Monoclinic RbKVF5 from first principles

The starting structure is that of K2FeF5 (C2/m), with Fe replaced by V, and the K on one of its sites replaced by Rb.

VASP relaxed the atoms and the lattice in PBE+U, with PBE PAW potentials (F, K_sv, V_pv, Rb_sv), a 520 eV cutoff, Gaussian smearing of 0.05 eV, U = 3.25 eV on V d and 4×4×4 k-points along the computed cell's own vectors. r2SCAN was run once at that geometry, with no U, from the same starting spins. The spins are collinear and spin–orbit coupling is left out, so no moment has an orbital part. An atom's moment is the part within a sphere round it, so the atoms' moments needn't add up to the cell's. In a test, such moments on V to Ni lay typically 0.2 to 0.4 μB from measured ordered moments. In a test, a search of spin orders like the one below ended with antiparallel spins for three in four known antiferromagnets, and with parallel ones for seven in eight ferromagnets.

Computing times, on virtual CPUs of a shared Intel Xeon server
Method | k-points | Work | Runs | Total CPU time
PBE+U (VASP) | 4×4×4 | 1 cell of 16 atoms, relaxed | 5 | 2.1 h
r2SCAN (VASP) | 4×4×4 | 1 cell of 16 atoms, fixed geometry | 1 | 87 min
A total includes any relaxation, mostly from another method's geometry, and further runs for band edges, spin states, other properties or references, whose cells and meshes can differ.

The PBE+U formation energy is against the pure elements, each relaxed by the same method but with no U on V. It includes the fitted corrections of Wang et al. (2021) that the Materials Project uses: −0.462 eV for each F and −1.700 eV for each V. In a test on known compounds, such values lay typically 0.05 eV per atom from measured enthalpies, and over 0.18 in one case of ten. It doesn't show whether the crystal is stable against other compounds.

The crystal is monoclinic (C2/m). Its 16-atom cell in JSON:
{"lattice_angstrom": [[6.7816, -2.9773, 0.0624], [6.7816, 2.9773, 0.0624], [-3.5281, 0.0, 6.7071]], "species": ["F", "F", "F", "F", "F", "F", "F", "F", "F", "F", "K", "K", "V", "V", "Rb", "Rb"], "fractional": [[0.5, 0.0, 0.5], [0.0, 0.5, 0.5], [0.9384, 0.9384, 0.6683], [0.0616, 0.0616, 0.3317], [0.6562, 0.6562, 0.6832], [0.3438, 0.3438, 0.3168], [0.6211, 0.0883, 0.9145], [0.0883, 0.6211, 0.9145], [0.3789, 0.9117, 0.0855], [0.9117, 0.3789, 0.0855], [0.8332, 0.8332, 0.2212], [0.1668, 0.1668, 0.7788], [0.807, 0.807, 0.7113], [0.193, 0.193, 0.2887], [0.5269, 0.5269, 0.251], [0.4731, 0.4731, 0.749]]}

Spin moments in μB, in the same order of atoms:
PBE+U: 0.00 0.00 0.00 0.00 0.00 0.00 0.01 0.01 −0.01 −0.01 0.00 0.00 1.89 −1.89 0.00 0.00
r2SCAN: 0.00 0.00 0.00 0.00 0.00 0.00 0.01 0.01 −0.01 −0.01 0.00 0.00 1.85 −1.85 0.00 0.00

Net spin moment of the 16-atom cell: PBE+U gives 0.00 μB, r2SCAN gives 0.00 μB
Formation energy: PBE+U gives −3.204 eV/atom
Volume: PBE+U gives 17.01 Å³ per atom

In PBE+U the state given has antiparallel spins that cancel, and a gap at the computed k-points. Its spins started with sizes of 3 μB on V. The crystal was first relaxed from a start with parallel spins, and one other pattern of signs was then tried at that geometry. That lay 6 meV per atom of V below the first state, so it was relaxed in its turn and is the one given. The first had parallel spins, with a net moment of 4.00 μB for this cell. So small a difference leaves the true order open. The relaxation kept the symmetry of the atoms and their starting spins. Any distortions of under 0.02 Å were then averaged out.